Relaxed structures: Cs3La3Si2I4

In Cs3La3Si2I4, every I atom was replaced by Cl or Br. Each began in the structure of Cs3La3Si2I4, and the atoms and the lattice relaxed within its symmetry.

Cs3La3Si2Br4 (Cc), held on the lattice of Cs3La3Si2I4, relaxed in PBE:
{"group": "Cc", "cell": {"a": 10.247, "b": 14.519, "c": 15.588, "beta": 107.4}, "sites": [["Br", "4a", 0.1121, 0.4365, 0.0487], ["Br", "4a", 0.2338, 0.1443, 0.5172], ["Br", "4a", 0.2346, 0.1213, 0.7791], ["Br", "4a", 0.4382, 0.2358, 0.0922], ["Cs", "4a", 0.1263, 0.1001, 0.9973], ["Cs", "4a", 0.3026, 0.3636, 0.8684], ["Cs", "4a", 0.3207, 0.1248, 0.3096], ["La", "4a", 0.193, 0.3539, 0.5097], ["La", "4a", 0.3902, 0.4226, 0.1943], ["La", "4a", 0.4759, 0.1748, 0.6938], ["Si", "4a", 0.2416, 0.3781, 0.3261], ["Si", "4a", 0.4311, 0.3757, 0.6637]]}
